Relaxed structures: CaBeZnGe2

Films of CaBeZnGe2 with (100) faces were cut to different thicknesses. Each has the bulk's composition, and bare surfaces. Indices refer to the conventional cell of the ordered crystal (P4/nmm). The in-plane lattice was held at the bulk's, and all atoms relaxed.

The (100) surface of CaBeZnGe2 (P4/nmm), 4.0 Å film, relaxed in LDA (Quantum ESPRESSO):
10
Lattice="4.0414 0 0 0 9.9363 0 0 0 15.0246" pbc="T T F"
Ge 2.021 9.893 6.258
Ca 0 2.098 6.528
Ge 0 6.607 6.631
Be 0 8.864 6.571
Zn 2.021 5.209 6.759
Zn 0 4.727 8.266
Ge 2.021 3.33 8.394
Be 2.021 1.072 8.454
Ca 2.021 7.838 8.497
Ge 0 0.043 8.766

The (100) surface of CaBeZnGe2 (P4/nmm), 6.1 Å film, relaxed in LDA (Quantum ESPRESSO):
15
Lattice="4.0414 0 0 0 9.9363 0 0 0 17.0492" pbc="T T F"
Ge 0 6.443 6.285
Ge 2.021 0.003 6.357
Be 0 8.705 6.48
Ca 0 2.241 6.585
Zn 2.021 5.15 6.67
Be 2.021 1.148 8.525
Ge 2.021 3.43 8.525
Zn 0 5.096 8.525
Ca 2.021 7.613 8.525
Ge 0 9.825 8.525
Zn 2.021 5.15 10.38
Ca 0 2.241 10.464
Be 0 8.705 10.569
Ge 2.021 0.003 10.692
Ge 0 6.443 10.764

The (100) surface of CaBeZnGe2 (P4/nmm), 8.1 Å film, relaxed in LDA (Quantum ESPRESSO):
20
Lattice="4.0414 0 0 0 9.9363 0 0 0 19.0738" pbc="T T F"
Ge 0 6.451 6.366
Be 0 8.686 6.547
Ge 2.021 9.912 6.473
Ca 0 2.29 6.605
Zn 2.021 5.116 6.592
Ge 2.021 3.481 8.431
Be 2.021 1.246 8.529
Zn 0 5.038 8.514
Ge 0 9.91 8.537
Ca 2.021 7.54 8.561
Ge 2.021 0.026 10.537
Ca 0 2.396 10.513
Be 0 8.691 10.545
Zn 2.021 4.898 10.56
Ge 0 6.455 10.643
Be 2.021 1.25 12.527
Zn 0 4.82 12.481
Ca 2.021 7.646 12.469
Ge 0 0.025 12.601
Ge 2.021 3.485 12.708
